Relaxed structures: Al3InSb4

The amount of Ge in Al3InSb4 was varied, by putting it in place of one Sb atom in cells of 32, 16 and 8 atoms. In each cell the atoms and the lattice relaxed.

Al3InSb4 (P-43m), relaxed in vdW-DF-cx (SIESTA):
{"group": "P-43m", "cell": {"a": 6.295}, "sites": [["Al", "3d", 0, 0, 0.5], ["In", "1b", 0.5, 0.5, 0.5], ["Sb", "4e", 0.2419, 0.2419, 0.7581]]}

Ge substituting for Sb in Al3InSb4 (P-43m), 6.25% Ge, relaxed in r2SCAN (VASP):
{"group": "R3m", "cell": {"a": 17.659, "c": 10.808}, "sites": [["Al", "9b", 0.0781, 0.1562, 0.9228], ["Al", "9b", 0.1655, 0.0828, 0.583], ["Al", "18c", 0.0838, 0.4161, 0.9169], ["Ge", "3a", 0, 0, 0.9869], ["In", "3a", 0, 0, 0.2292], ["In", "9b", 0.1667, 0.3334, 0.5849], ["Sb", "9b", 0.0805, 0.161, 0.6724], ["Sb", "9b", 0.1667, 0.3334, 0.3251], ["Sb", "9b", 0.1693, 0.0846, 0.3344], ["Sb", "18c", 0.0062, 0.2513, 0.0024]]}

Ge substituting for Sb in Al3InSb4 (P-43m), 6.25% Ge, relaxed in PBEsol (VASP):
{"group": "R3m", "cell": {"a": 17.602, "c": 10.77}, "sites": [["Al", "9b", 0.0781, 0.1563, 0.9228], ["Al", "9b", 0.1655, 0.0827, 0.5831], ["Al", "18c", 0.0839, 0.4162, 0.9169], ["Ge", "3a", 0, 0, 0.9868], ["In", "3a", 0, 0, 0.2288], ["In", "9b", 0.1668, 0.3336, 0.5849], ["Sb", "9b", 0.0807, 0.1614, 0.6725], ["Sb", "9b", 0.1667, 0.3334, 0.3254], ["Sb", "9b", 0.1688, 0.0844, 0.3343], ["Sb", "18c", 0.0062, 0.2513, 0.0023]]}

Ge substituting for Sb in Al3InSb4 (P-43m), 6.25% Ge, relaxed in vdW-DF-cx (SIESTA):
{"group": "R3m", "cell": {"a": 17.732, "c": 10.848}, "sites": [["Al", "9b", 0.0785, 0.157, 0.9227], ["Al", "9b", 0.1654, 0.0827, 0.5832], ["Al", "18c", 0.0839, 0.4162, 0.9171], ["Ge", "3a", 0, 0, 0.9863], ["In", "3a", 0, 0, 0.2287], ["In", "9b", 0.1668, 0.3336, 0.5847], ["Sb", "9b", 0.0807, 0.1613, 0.6725], ["Sb", "9b", 0.1667, 0.3335, 0.3251], ["Sb", "9b", 0.1689, 0.0845, 0.3345], ["Sb", "18c", 0.0062, 0.2515, 0.0024]]}

Ge substituting for Sb in Al3InSb4 (P-43m), 12.5% Ge, relaxed in r2SCAN (VASP):
{"group": "R3m", "cell": {"a": 8.785, "c": 21.557}, "sites": [["Al", "9b", 0.0026, 0.5013, 0.9997], ["Al", "9b", 0.1754, 0.3508, 0.8308], ["Ge", "3a", 0, 0, 0.132], ["In", "3a", 0, 0, 0.01], ["In", "3a", 0, 0, 0.4985], ["Sb", "3a", 0, 0, 0.6283], ["Sb", "9b", 0.1695, 0.3389, 0.9561], ["Sb", "9b", 0.1738, 0.3477, 0.457]]}

Ge substituting for Sb in Al3InSb4 (P-43m), 12.5% Ge, relaxed in PBEsol (VASP):
{"group": "R3m", "cell": {"a": 8.757, "c": 21.48}, "sites": [["Al", "9b", 0.0028, 0.5014, 0.9997], ["Al", "9b", 0.1754, 0.3509, 0.8308], ["Ge", "3a", 0, 0, 0.132], ["In", "3a", 0, 0, 0.0102], ["In", "3a", 0, 0, 0.4983], ["Sb", "3a", 0, 0, 0.6281], ["Sb", "9b", 0.1689, 0.3378, 0.9561], ["Sb", "9b", 0.1739, 0.3478, 0.4572]]}

Ge substituting for Sb in Al3InSb4 (P-43m), 12.5% Ge, relaxed in vdW-DF-cx (SIESTA):
{"group": "R3m", "cell": {"a": 8.825, "c": 21.644}, "sites": [["Al", "9b", 0.0029, 0.5014, 0.9995], ["Al", "9b", 0.1746, 0.3492, 0.8309], ["Ge", "3a", 0, 0, 0.1326], ["In", "3a", 0, 0, 0.0105], ["In", "3a", 0, 0, 0.4983], ["Sb", "3a", 0, 0, 0.6282], ["Sb", "9b", 0.1689, 0.3378, 0.9561], ["Sb", "9b", 0.1738, 0.3476, 0.4569]]}

Ge substituting for Sb in Al3InSb4 (P-43m), 25% Ge, relaxed in r2SCAN (VASP):
{"group": "R3m", "cell": {"a": 8.753, "c": 10.582}, "sites": [["Al", "9b", 0.0146, 0.5073, 0.993], ["Ge", "3a", 0, 0, 0.265], ["In", "3a", 0, 0, 0.0146], ["Sb", "9b", 0.01, 0.505, 0.2471]]}

Ge substituting for Sb in Al3InSb4 (P-43m), 25% Ge, relaxed in PBEsol (VASP):
{"group": "R3m", "cell": {"a": 8.731, "c": 10.531}, "sites": [["Al", "9b", 0.0142, 0.5071, 0.9926], ["Ge", "3a", 0, 0, 0.2655], ["In", "3a", 0, 0, 0.0152], ["Sb", "9b", 0.0091, 0.5045, 0.2472]]}

Ge substituting for Sb in Al3InSb4 (P-43m), 25% Ge, relaxed in vdW-DF-cx (SIESTA):
{"group": "R3m", "cell": {"a": 8.804, "c": 10.626}, "sites": [["Al", "9b", 0.0128, 0.5064, 0.9927], ["Ge", "3a", 0, 0, 0.266], ["In", "3a", 0, 0, 0.0154], ["Sb", "9b", 0.009, 0.5045, 0.2468]]}
